Relaxed structures: RuNi

In RuNi, every Ni atom was replaced by Mo or Ir. Each began in the structure of RuNi, and the atoms and the lattice relaxed within its symmetry.

RuNi (R-3m), relaxed in rSCAN (GPAW):
{"group": "R-3m", "cell": {"a": 2.598, "c": 12.485}, "sites": [["Ni", "3b", 0, 0, 0.5], ["Ru", "3a", 0, 0, 0]]}

RuMo (R-3m), relaxed in PBEsol (VASP):
{"group": "R-3m", "cell": {"a": 2.728, "c": 13.372}, "sites": [["Mo", "3b", 0, 0, 0.5], ["Ru", "3a", 0, 0, 0]]}

RuMo (R-3m), relaxed in LDA (SIESTA):
{"group": "R-3m", "cell": {"a": 2.716, "c": 13.315}, "sites": [["Mo", "3b", 0, 0, 0.5], ["Ru", "3a", 0, 0, 0]]}

RuIr (R-3m), relaxed in rSCAN (GPAW):
{"group": "R-3m", "cell": {"a": 2.69, "c": 13.257}, "sites": [["Ir", "3b", 0, 0, 0.5], ["Ru", "3a", 0, 0, 0]]}

RuIr (R-3m), held on the lattice of RuNi, relaxed in PBE (GPAW):
{"group": "R-3m", "cell": {"a": 2.618, "c": 12.62}, "sites": [["Ir", "3b", 0, 0, 0.5], ["Ru", "3a", 0, 0, 0]]}

RuIr (R-3m), held on the lattice of RuNi, relaxed in rSCAN (GPAW):
{"group": "R-3m", "cell": {"a": 2.598, "c": 12.485}, "sites": [["Ir", "3b", 0, 0, 0.5], ["Ru", "3a", 0, 0, 0]]}

RuIr (R-3m), held on the lattice of RuNi, relaxed in LDA (SIESTA):
{"group": "R-3m", "cell": {"a": 2.572, "c": 12.33}, "sites": [["Ir", "3b", 0, 0, 0.5], ["Ru", "3a", 0, 0, 0]]}
